Relaxed structures: Cs2TiWI6

In Cs2TiWI6, every I atom was replaced by Cl or Br. Each began in the structure of Cs2TiWI6, and the atoms and the lattice relaxed within its symmetry.

Cs2TiWI6 (P-3m1), unstable to distortion according to a learned potential, relaxed in PBEsol (VASP):
{"group": "P-3m1", "cell": {"a": 8.502, "c": 5.711}, "sites": [["Cs", "2d", "1/3", "2/3", 0.7563], ["I", "6i", 0.1649, 0.3299, 0.2577], ["Ti", "1a", 0, 0, 0], ["W", "1b", 0, 0, 0.5]]}

Cs2TiWCl6 (P-3m1), unstable to distortion according to a learned potential, relaxed in PBEsol (VASP):
{"group": "P-3m1", "cell": {"a": 7.596, "c": 5.161}, "sites": [["Cl", "6i", 0.162, 0.3241, 0.2564], ["Cs", "2d", "1/3", "2/3", 0.7553], ["Ti", "1a", 0, 0, 0], ["W", "1b", 0, 0, 0.5]]}

Cs2TiWBr6 (P-3m1), unstable to distortion according to a learned potential, relaxed in PBEsol (VASP):
{"group": "P-3m1", "cell": {"a": 7.994, "c": 5.353}, "sites": [["Br", "6i", 0.1639, 0.3279, 0.2568], ["Cs", "2d", "1/3", "2/3", 0.7565], ["Ti", "1a", 0, 0, 0], ["W", "1b", 0, 0, 0.5]]}

Cs2TiWBr6 (P-3m1), held on the lattice of Cs2TiWI6, relaxed in PBE (Quantum ESPRESSO):
{"group": "P-3m1", "cell": {"a": 8.857, "c": 5.795}, "sites": [["Br", "6i", 0.1486, 0.2971, 0.2576], ["Cs", "2d", "1/3", "2/3", 0.7387], ["Ti", "1a", 0, 0, 0], ["W", "1b", 0, 0, 0.5]]}

Cs2TiWBr6 (P-3m1), held on the lattice of Cs2TiWI6, relaxed in PBEsol (VASP):
{"group": "P-3m1", "cell": {"a": 8.501, "c": 5.71}, "sites": [["Br", "6i", 0.1521, 0.3042, 0.2578], ["Cs", "2d", "1/3", "2/3", 0.7453], ["Ti", "1a", 0, 0, 0], ["W", "1b", 0, 0, 0.5]]}
